Relaxed structures: AsSCl

In AsSCl, a fraction x of the S atoms was replaced by Se. Every composition used one cell of 12 atoms with 4 of these sites, and the atoms and the lattice relaxed.

AsSCl (P21/m), relaxed in r2SCAN+D3(BJ) (our DFT code):
{"group": "P2_1/m", "cell": {"a": 5.978, "b": 3.641, "c": 6.452, "beta": 90.29}, "sites": [["As", "2e", 0.4917, 0.25, 0.7778], ["Cl", "2e", 0.2215, 0.75, 0.6186], ["S", "2e", 0.2722, 0.25, 0.0699]]}

AsSCl (P21/m), relaxed in vdW-DF3-opt2 (Quantum ESPRESSO):
{"group": "P2_1/m", "cell": {"a": 5.901, "b": 3.648, "c": 6.412, "beta": 90.54}, "sites": [["As", "2e", 0.4992, 0.75, 0.7743], ["Cl", "2e", 0.2241, 0.75, 0.3943], ["S", "2e", 0.2611, 0.25, 0.9254]]}

AsSCl (P21/m), relaxed in HSE06+D3(BJ) (our DFT code):
{"group": "P2_1/m", "cell": {"a": 5.767, "b": 3.609, "c": 6.511, "beta": 90.12}, "sites": [["As", "2e", 0.4968, 0.25, 0.7797], ["Cl", "2e", 0.2216, 0.75, 0.6242], ["S", "2e", 0.2659, 0.25, 0.0637]]}

AsSCl (P21/m), relaxed in LDA (CP2K):
{"group": "P2_1/m", "cell": {"a": 5.771, "b": 3.576, "c": 6.247, "beta": 90.62}, "sites": [["As", "2e", 0.4976, 0.75, 0.7726], ["Cl", "2e", 0.2223, 0.75, 0.3989], ["S", "2e", 0.2568, 0.25, 0.9227]]}

As4SeS3Cl4 (Cm), relaxed in rVV10 (our DFT code):
{"group": "Cm", "cell": {"a": 11.821, "b": 7.51, "c": 8.801, "beta": 131.59}, "sites": [["As", "2a", 0.2185, 0, 0.2115], ["As", "2a", 0.2591, 0.5, 0.241], ["As", "4b", 0.0114, 0.2497, 0.7786], ["Cl", "2a", 0.2779, 0.5, 0.5829], ["Cl", "2a", 0.2976, 0, 0.6266], ["Cl", "4b", 0.4596, 0.2684, 0.3943], ["S", "2a", 0.2043, 0, 0.9295], ["S", "4b", 0.0422, 0.245, 0.0739], ["Se", "2a", 0.2162, 0.5, 0.9148]]}

As4SeS3Cl4 (Cm), relaxed in HSE06+D3(BJ) (our DFT code):
{"group": "Cm", "cell": {"a": 11.701, "b": 7.408, "c": 8.808, "beta": 131.44}, "sites": [["As", "2a", 0.2546, 0, 0.8032], ["As", "2a", 0.2831, 0.5, 0.7551], ["As", "4b", 0.4769, 0.2499, 0.2177], ["Cl", "2a", 0.4017, 0.5, 0.3405], ["Cl", "2a", 0.4419, 0, 0.404], ["Cl", "4b", 0.329, 0.2779, 0.6211], ["S", "2a", 0.0117, 0.5, 0.06], ["S", "4b", 0.2258, 0.2413, 0.9403], ["Se", "2a", 0.0437, 0, 0.0791]]}

As2SeSCl2 (Pm), relaxed in r2SCAN+D3(BJ) (our DFT code):
{"group": "Pm", "cell": {"a": 6.09, "b": 3.682, "c": 6.424, "beta": 90.21}, "sites": [["As", "1a", 0.4875, 0, 0.7725], ["As", "1b", 0.5042, 0.5, 0.227], ["Cl", "1a", 0.7685, 0, 0.3918], ["Cl", "1b", 0.2172, 0.5, 0.6127], ["S", "1a", 0.2778, 0, 0.0747], ["Se", "1b", 0.7448, 0.5, 0.9213]]}

As2SeSCl2 (Pm), relaxed in rVV10 (our DFT code):
{"group": "Pm", "cell": {"a": 5.967, "b": 3.745, "c": 6.555, "beta": 90.75}, "sites": [["As", "1a", 0.5062, 0, 0.2289], ["As", "1b", 0.5027, 0.5, 0.7733], ["Cl", "1a", 0.7807, 0, 0.5989], ["Cl", "1b", 0.2341, 0.5, 0.401], ["S", "1b", 0.7358, 0.5, 0.0783], ["Se", "1a", 0.2404, 0, 0.9195]]}

As2SeSCl2 (Pm), relaxed in vdW-DF3-opt2 (Quantum ESPRESSO):
{"group": "Pm", "cell": {"a": 5.983, "b": 3.69, "c": 6.441, "beta": 90.52}, "sites": [["As", "1a", 0.5059, 0, 0.2299], ["As", "1b", 0.5026, 0.5, 0.7712], ["Cl", "1a", 0.7789, 0, 0.599], ["Cl", "1b", 0.2351, 0.5, 0.4019], ["S", "1b", 0.7349, 0.5, 0.0782], ["Se", "1a", 0.2426, 0, 0.9198]]}

As2SeSCl2 (Pm), relaxed in HSE06+D3(BJ) (our DFT code):
{"group": "Pm", "cell": {"a": 5.929, "b": 3.649, "c": 6.401, "beta": 90.15}, "sites": [["As", "1a", 0.4893, 0, 0.7724], ["As", "1b", 0.5021, 0.5, 0.2269], ["Cl", "1a", 0.7703, 0, 0.3891], ["Cl", "1b", 0.2151, 0.5, 0.6152], ["S", "1a", 0.2734, 0, 0.0721], ["Se", "1b", 0.7498, 0.5, 0.9244]]}

As2SeSCl2 (Pm), relaxed in LDA (CP2K):
{"group": "Pm", "cell": {"a": 5.829, "b": 3.623, "c": 6.304, "beta": 90.49}, "sites": [["As", "1a", 0.5073, 0, 0.231], ["As", "1b", 0.5013, 0.5, 0.7704], ["Cl", "1a", 0.78, 0, 0.5951], ["Cl", "1b", 0.2339, 0.5, 0.4053], ["S", "1b", 0.74, 0.5, 0.0797], ["Se", "1a", 0.2375, 0, 0.9185]]}

As4Se3SCl4 (Cm), relaxed in rVV10 (our DFT code):
{"group": "Cm", "cell": {"a": 12.018, "b": 7.536, "c": 8.826, "beta": 131.83}, "sites": [["As", "2a", 0.2566, 0.5, 0.7666], ["As", "2a", 0.2639, 0, 0.7748], ["As", "4b", 0.4883, 0.2478, 0.2308], ["Cl", "2a", 0.2072, 0, 0.3998], ["Cl", "2a", 0.2137, 0.5, 0.4056], ["Cl", "4b", 0.0356, 0.2521, 0.5968], ["S", "2a", 0.3006, 0, 0.0811], ["Se", "2a", 0.2869, 0.5, 0.084], ["Se", "4b", 0.4617, 0.2517, 0.9164]]}

As4Se3SCl4 (Cm), relaxed in HSE06+D3(BJ) (our DFT code):
{"group": "Cm", "cell": {"a": 11.974, "b": 7.427, "c": 8.787, "beta": 132.66}, "sites": [["As", "2a", 0.2188, 0.5, 0.2443], ["As", "2a", 0.2443, 0, 0.2133], ["As", "4b", 0.0184, 0.2503, 0.7747], ["Cl", "2a", 0.0541, 0, 0.5914], ["Cl", "2a", 0.0834, 0.5, 0.6366], ["Cl", "4b", 0.1729, 0.2743, 0.385], ["S", "2a", 0.4876, 0.5, 0.9322], ["Se", "2a", 0.4548, 0, 0.9136], ["Se", "4b", 0.2871, 0.2495, 0.0746]]}

AsSeCl (P21/m), relaxed in vdW-DF3-opt2 (Quantum ESPRESSO):
{"group": "P2_1/m", "cell": {"a": 6.052, "b": 3.735, "c": 6.49, "beta": 91.04}, "sites": [["As", "2e", 0.4977, 0.75, 0.7667], ["Cl", "2e", 0.2311, 0.75, 0.4047], ["Se", "2e", 0.247, 0.25, 0.9149]]}
